Crystal record: Nb3Co2Cu (P-3m1)

Nb3Co2Cu was modelled from Ti3Co2Cu (P-3m1; itself made from TiCo by substitution) by replacing Ti by Nb.

The geometry is from r2SCAN (our DFT code, 500 eV cutoff) under symmetry constraints. Values from PBEsol (our DFT code) and the machine-learned potential PET-OMat-S follow a separate relaxation.

Computing times, on virtual CPUs of a shared AMD EPYC server
Method | k-points | One run
r2SCAN (our DFT code) | 11×11×8 | 60 s on 1 CPU
PBEsol (our DFT code) | 11×11×8 | 40 s on 1 CPU
MS1 (VASP) | 11×11×8 | not given
r2SCAN+rVV10 (our DFT code) | 11×11×8 | 40 s on 1 CPU
PET-OMat-S | n/a | under 1 s on 1 CPU
PBEsol+DMFT (w2dynamics) | 12×12×8 | not given
One run is the wall time to compute the 6-atom cell from scratch, at fixed geometry with those k-points, plus any analysis of its bands, orbitals and charges, which differs between methods. DMFT's k-points and times are for primitive cells, which can have fewer atoms, and one run covers its bands and all the iterations of its loop.

The properties listed below are for a state with no moment on Co. The density of states is a broadened average over interpolated bands, and can be 20% or more from the value at the Fermi level itself.

Formation energy (eV/atom): r2SCAN gives 0.052, PBEsol gives −0.046, PET-OMat-S gives −0.001
Volume per atom (Å³): r2SCAN gives 14.20, PBEsol gives 13.96, PET-OMat-S gives 14.58
Bulk modulus (GPa): PBEsol gives 201, PET-OMat-S gives 176
Density of states at E_F (states/eV per atom): r2SCAN gives 0.81, PBEsol gives 0.84
Shear modulus (GPa): PBEsol gives 55, PET-OMat-S gives 34
Debye temperature from elasticity (K): PBEsol gives 341, PET-OMat-S gives 271

It has no band gap in r2SCAN, and the states at the Fermi level are mainly Nb d and Co d. The hybrid HSE06 in our DFT code has no result, as its electronic state failed the program's own checks. Dynamical mean-field theory (PBEsol+DMFT in w2dynamics; U = 7.3 eV and J = 0.88 eV on Co d; U = 3 eV and J = 0.48 eV on Nb d) describes the paramagnet at 600 K. Such results depend on U and J. The paramagnet is a Fermi liquid. It has a mass enhancement of 1.3 and no large unscreened d moment.

At 0 K, r2SCAN finds no imaginary vibration at the zone centre. In r2SCAN it is unstable against its elements.

The crystal is trigonal (P-3m1). Its primitive cell in fractional coordinates:
a, b, c = 4.292, 4.292, 5.342 Å; α, β, γ = 90°, 90°, 120°
Nb 0.3333 0.6667 0.2739
Nb 0.6667 0.3333 0.7261
Nb 0 0 0.5
Co 0.6667 0.3333 0.2267
Co 0.3333 0.6667 0.7733
Cu 0 0 0